Relaxed structures: GaAl2P2As

Films of GaAl2P2As with (010) faces were cut to different thicknesses. Each has the bulk's composition, and bare surfaces. Indices refer to the conventional cell of the ordered crystal (Imm2). The in-plane lattice was held at the bulk's, and all atoms relaxed.

The (010) surface of GaAl2P2As (Imm2), 5.9 Å film, relaxed in PBE:
6
Lattice="3.9498 0 0 0 5.5762 0 0 0 17.0581" pbc="T T F"
P 1.975 1.398 6.354
Al 0 0.244 6.874
Ga 1.975 2.481 8.529
As 0 3.994 8.529
Al 0 0.244 10.184
P 1.975 1.398 10.704

The (010) surface of GaAl2P2As (Imm2), 11.8 Å film, relaxed in PBE:
12
Lattice="3.9498 0 0 0 5.5762 0 0 0 22.9793" pbc="T T F"
P 1.975 1.455 6.343
Al 0 0.342 6.942
Ga 1.975 2.615 8.439
As 0 4.089 8.55
P 1.975 1.309 10.483
Al 0 5.523 10.59
Al 1.975 2.735 12.39
P 0 4.098 12.496
As 1.975 1.301 14.429
Ga 0 5.403 14.54
Al 1.975 3.13 16.038
P 0 4.243 16.636

The (010) surface of GaAl2P2As (Imm2), 17.8 Å film, relaxed in PBE:
18
Lattice="3.9498 0 0 0 5.5762 0 0 0 28.9005" pbc="T T F"
P 1.975 1.486 6.348
Al 0 0.371 6.938
Ga 1.975 2.642 8.447
As 0 4.117 8.543
P 1.975 1.34 10.495
Al 0 5.554 10.576
Al 1.975 2.76 12.412
P 0 4.115 12.47
As 1.975 1.352 14.45
Ga 0 5.458 14.45
P 0 4.115 16.43
Al 1.975 2.76 16.488
Al 0 5.554 18.324
P 1.975 1.34 18.406
As 0 4.117 20.357
Ga 1.975 2.642 20.454
Al 0 0.371 21.962
P 1.975 1.486 22.553
